Relaxed structures: Ti3VC2N2

One point defect at a time was put into Ti3VC2N2: Ti vacancy (next to 4 C and 2 N); V vacancy. The perfect cell has 32 atoms. Its lattice was held, and the atoms relaxed.

A neutral Ti vacancy (next to 4 C and 2 N) in Ti3VC2N2 (P4/mmm), 32-atom cell, relaxed in r2SCAN:
{"group": "I4/mmm", "cell": {"a": 8.442, "c": 8.528}, "sites": [["C", "8i", 0, 0.2517, 0], ["C", "8j", 0, 0.2499, 0.5], ["N", "4d", 0, 0.5, 0.25], ["N", "4e", 0, 0, 0.2396], ["N", "8f", 0.25, 0.25, 0.25], ["Ti", "2a", 0, 0, 0], ["Ti", "4c", 0, 0.5, 0], ["Ti", "16n", 0, 0.2458, 0.2531], ["V", "8h", 0.2425, 0.2425, 0.5]]}

A neutral Ti vacancy (next to 4 C and 2 N) in Ti3VC2N2 (P4/mmm), 32-atom cell, relaxed in PBEsol:
{"group": "I4/mmm", "cell": {"a": 8.385, "c": 8.461}, "sites": [["C", "8i", 0, 0.2514, 0], ["C", "8j", 0, 0.2486, 0.5], ["N", "4d", 0, 0.5, 0.25], ["N", "4e", 0, 0, 0.2416], ["N", "8f", 0.25, 0.25, 0.25], ["Ti", "2a", 0, 0, 0], ["Ti", "4c", 0, 0.5, 0], ["Ti", "16n", 0, 0.2462, 0.2526], ["V", "8h", 0.2439, 0.2439, 0.5]]}

A neutral V vacancy in Ti3VC2N2 (P4/mmm), 32-atom cell, relaxed in r2SCAN:
{"group": "I4/mmm", "cell": {"a": 8.442, "c": 8.528}, "sites": [["C", "8i", 0, 0.2588, 0], ["C", "8j", 0, 0.249, 0.5], ["N", "4d", 0, 0.5, 0.25], ["N", "4e", 0, 0, 0.2594], ["N", "8f", 0.25, 0.25, 0.25], ["Ti", "8h", 0.2486, 0.2486, 0], ["Ti", "16n", 0, 0.2468, 0.2468], ["V", "2b", 0, 0, 0.5], ["V", "4c", 0, 0.5, 0]]}

A neutral V vacancy in Ti3VC2N2 (P4/mmm), 32-atom cell, relaxed in PBEsol:
{"group": "I4/mmm", "cell": {"a": 8.385, "c": 8.461}, "sites": [["C", "8i", 0, 0.2571, 0], ["C", "8j", 0, 0.2492, 0.5], ["N", "4d", 0, 0.5, 0.25], ["N", "4e", 0, 0, 0.2585], ["N", "8f", 0.25, 0.25, 0.25], ["Ti", "8h", 0.2487, 0.2487, 0], ["Ti", "16n", 0, 0.247, 0.2473], ["V", "2b", 0, 0, 0.5], ["V", "4c", 0, 0.5, 0]]}
